Tetragonal HfFeRhIn from first principles

This crystal was built from HfFeRhAl (F-43m) by replacing Al by In, then rearranging the Fe and Rh atoms into a pattern of space group P-42m.

Method
VASP relaxed the cell in r2SCAN, with PBE PAW potentials (Fe, Rh_pv, In_d, Hf_pv), a 450 eV cutoff, Gaussian smearing of 0.1 eV. That geometry also served for the hybrid HSE06 (VASP). A copy was also relaxed with PBEsol (VASP) and the machine-learned potential MACE-MPA-0.

Computing times, on virtual CPUs of a shared Intel Xeon server
Method | k-points | One run
r2SCAN (VASP) | 5×5×5 | not given
r2SCAN (GPAW) | 5×5×5 | 22 min on 8 CPUs
PBEsol (VASP) | 5×5×5 | not given
LAK (VASP) | 5×5×5 | not given
HSE06 (VASP) | 6×6×6 | not given
MACE-MPA-0 | n/a | under 1 s on 1 CPU
One run is the wall time to compute the 16-atom cell from scratch, at fixed geometry with those k-points, plus any analysis of its bands, orbitals and charges, which differs between methods. HSE06 (VASP) takes its exact exchange from every second k-point along each axis.

The properties listed below are for a state with no moment on Fe. HSE06 tends to make a metal's bands too wide and its moments too large, so a GGA is often nearer to measurement. The density of states is a broadened average over interpolated bands, and can be 20% or more from the value at the Fermi level itself.

Structure
Tetragonal, P-42m (No. 111), with a = 6.311 Å, c = 6.311 Å
In 4n (0.249, 0.249, 0.743)
Fe 1d (1/2, 1/2, 0), 2f (0, 1/2, 1/2), 1c (0, 0, 1/2)
Rh 1a (0, 0, 0), 2e (0, 1/2, 0), 1b (1/2, 1/2, 1/2)
Hf 4n (0.249, 0.249, 0.255)

Properties
Formation energy (eV/atom): r2SCAN gives −0.401, PBEsol gives −0.472, MACE-MPA-0 gives −0.414
Volume per atom (Å³): r2SCAN gives 15.71, PBEsol gives 15.41, MACE-MPA-0 gives 16.24
Bulk modulus (GPa): MACE-MPA-0 gives 145
Density of states within 0.4 eV of E_F (states/eV per atom): r2SCAN gives 0.27, HSE06 gives 0.09, PBEsol gives 0.48

It has no band gap in r2SCAN, and the states at the Fermi level are mainly Rh d and Fe d. It has none in HSE06 either.

Stability
At 0 K, MACE-MPA-0 finds no imaginary vibration at the zone centre. In r2SCAN another ordering, of space group P4/nmm, lies 19 meV/atom lower.